Relaxed structures: TiCu

In TiCu, every Cu atom was replaced by Al, Co, Ru or Ag. Each began in the structure of TiCu, and the atoms and the lattice relaxed within its symmetry.

TiAl (P4/nmm), relaxed in PBEsol (VASP):
{"group": "P4/nmm", "origin": 2, "cell": {"a": 2.927, "c": 7.501}, "sites": [["Al", "2c", 0.25, 0.25, 0.8755], ["Ti", "2c", 0.25, 0.25, 0.3662]]}
